Ba4Ga4AlSi3 (I-42m)

Ba4Ga4AlSi3 was derived from BaGaAl (P4/nmm) by replacing 75% of the Al by Si in an ordered pattern.

How was it computed?
We optimised the atoms and lattice with plane-wave r2SCAN in our DFT code, keeping the symmetry. We then ran PBEsol+D3(BJ) (GPAW) on the result. For comparison we relaxed it with PBEsol (our DFT code) and the machine-learned potential MACE-MPA-0.

Computing times, on virtual CPUs of a shared Intel Xeon server
Method | k-points | One run
r2SCAN (our DFT code) | 5×5×5 | 2.1 min on 1 CPU
PBEsol (our DFT code) | 5×5×5 | 82 s on 1 CPU
PBEsol+D3(BJ) (GPAW) | 5×5×5 | not given
MS0 (VASP) | 5×5×5 | not given
MACE-MPA-0 | n/a | under 1 s on 1 CPU
One run is the wall time to compute the 12-atom cell from scratch, at fixed geometry with those k-points, plus any analysis of its bands, orbitals and charges, which differs between methods.

The density of states is a broadened average over interpolated bands, and can be 20% or more from the value at the Fermi level itself.

Where are the atoms?
data_Ba4Ga4AlSi3
_symmetry_space_group_name_H-M 'I-42m'
_symmetry_Int_Tables_number 121
_cell_length_a 6.483
_cell_length_b 6.483
_cell_length_c 15.884
_cell_angle_alpha 90
_cell_angle_beta 90
_cell_angle_gamma 90
loop_
_atom_site_label
_atom_site_fract_x
_atom_site_fract_y
_atom_site_fract_z
Si1 0 0.5 0
Si2 0 0 0
Al1 0 0 0.5
Ga1 0.2524 0.2524 0.4123
Ba1 0.2496 0.2496 0.154

What does the calculation predict?
Property | Method and value
Formation energy (eV/atom) | r2SCAN gives −0.349, PBEsol gives −0.361, MACE-MPA-0 gives −0.312
Volume per atom (Å³) | r2SCAN gives 27.81, PBEsol gives 26.52, MACE-MPA-0 gives 27.70
Bulk modulus (GPa) | PBEsol gives 28, MACE-MPA-0 gives 35
Density of states within 0.4 eV of E_F (states/eV per atom) | r2SCAN gives 0.42, PBEsol gives 0.50, PBEsol+D3(BJ) gives 0.50

It has no band gap in r2SCAN.

What is known of its stability?
At 0 K, r2SCAN finds no imaginary vibration at the zone centre.